Monoclinic K2SrCd2O4 from first principles

The starting structure is a calculated one from the Alexandria database (agm004562823).

Our DFT code relaxed the cell in HSE06, with our DFT code's soft PAW datasets, plane waves to 420 eV, Gaussian smearing of 0.02 eV. A copy was also relaxed with r2SCAN (our DFT code), the machine-learned potential MACE-MPA-0 and r2SCAN+D3(BJ)-ATM (our DFT code).

Computing times, on virtual CPUs of a shared AMD EPYC server
Method | k-points | One run
HSE06 (our DFT code) | 7×7×7 | 41 s on 8 CPUs
HSE06 (VASP) | 4×4×4 | not given
r2SCAN (our DFT code) | 7×7×7 | 1.9 min on 1 CPU
r2SCAN+D3(BJ)-ATM (our DFT code) | 7×7×7 | 74 s on 1 CPU
OFR2 (VASP) | 7×7×7 | not given
HISS (our DFT code) | 4×4×4 | 44 s on 2 CPUs
MACE-MPA-0 | n/a | under 1 s on 1 CPU
One run is the wall time to compute the 9-atom cell from scratch, at fixed geometry with those k-points, plus any analysis of its bands, orbitals and charges, which differs between methods. Semilocal runs correct the energies, forces and stresses of HSE06 (VASP) for a coarse k-mesh, and a single run's time leaves them out.

data_K2SrCd2O4
_symmetry_space_group_name_H-M 'C2/m'
_symmetry_Int_Tables_number 12
_cell_length_a 12.643
_cell_length_b 3.74
_cell_length_c 9.057
_cell_angle_alpha 90
_cell_angle_beta 127.45
_cell_angle_gamma 90
loop_
_atom_site_label
_atom_site_fract_x
_atom_site_fract_y
_atom_site_fract_z
O1 0.2211 0 0.3311
O2 0.436 0 0.1236
K1 0.1834 0 0.7947
Sr1 0 0 0
Cd1 0.3713 0 0.6261

K has 5 O at 2.74 to 2.82 Å; Sr has 6 O at 2.55 to 2.57 Å; Cd has 4 O at 2.09 to 2.36 Å.

Property | HSE06 | r2SCAN | MACE-MPA-0 | r2SCAN+D3(BJ)-ATM
Band gap (eV) | 2.73 | 1.79 | n/a | 1.80
Formation energy (eV/atom) | −1.489 | −1.670 | −1.620 | −1.702
Volume per atom (Å³) | 18.89 | 18.67 | 19.85 | 18.40
Bulk modulus (GPa) | n/a | n/a | 43 | n/a
Harmonic-mean electron mass (m_e) | n/a | 0.473 | n/a | 0.480
Shear modulus (GPa) | n/a | n/a | 24 | n/a

In HSE06 the valence edge is mainly O p.

At 0 K, PBEsol in our DFT code finds no imaginary vibration at the zone centre.